Crystal record: HfZrMoGe2 (Cmmm)

This crystal was built from Hf2MoGe2 (P4/mbm) by replacing 50% of the Hf by Zr in an ordered pattern.

Method
VASP relaxed the cell in r2SCAN, with PBE PAW potentials (Ge_d, Zr_sv, Mo_sv, Hf_pv), a 500 eV cutoff, Gaussian smearing of 0.1 eV. That geometry also served for optB86b-vdW (VASP) and all-electron PBEsol (FLEUR). A copy was also relaxed with the machine-learned potential PET-OMat-S.

Computing times, on virtual CPUs of a shared Intel Xeon server
Method | k-points | One run
r2SCAN (VASP) | 5×5×9 | not given
r2SCAN (GPAW) | 5×5×9 | 2.7 min on 8 CPUs
optB86b-vdW (VASP) | 5×5×9 | not given
PBEsol (FLEUR) | 5×5×9 | not given
v2-sregTM (VASP) | 5×5×9 | not given
SCAN (VASP) | 5×5×9 | not given
PET-OMat-S | n/a | under 1 s on 1 CPU
One run is the wall time to compute the 10-atom cell from scratch, at fixed geometry with those k-points, plus any analysis of its bands, orbitals and charges, which differs between methods.

The density of states is a broadened average over interpolated bands, and can be 20% or more from the value at the Fermi level itself.

Structure
The crystal is orthorhombic (Cmmm). Its primitive cell in fractional coordinates:
a, b, c = 6.799, 6.799, 3.802 Å; α, β, γ = 90°, 90°, 89.87°
Ge 0.3695 0.8695 0.5
Ge 0.6305 0.1305 0.5
Ge 0.1327 0.3673 0.5
Ge 0.8673 0.6327 0.5
Mo 0 0 0.5
Mo 0.5 0.5 0.5
Zr 0.1735 0.6735 0
Zr 0.8265 0.3265 0
Hf 0.327 0.173 0
Hf 0.673 0.827 0

Properties
Property | Method and value
Formation energy (eV/atom) | r2SCAN gives −0.710, PET-OMat-S gives −0.636
Volume per atom (Å³) | r2SCAN gives 17.58, PET-OMat-S gives 17.80
Bulk modulus (GPa) | PET-OMat-S gives 151
Density of states within 0.4 eV of E_F (states/eV per atom) | r2SCAN gives 0.32, optB86b-vdW gives 0.37, PBEsol gives 0.37

It has no band gap in r2SCAN.

Stability
At 0 K, PET-OMat-S finds no imaginary vibration in a supercell of 80 atoms.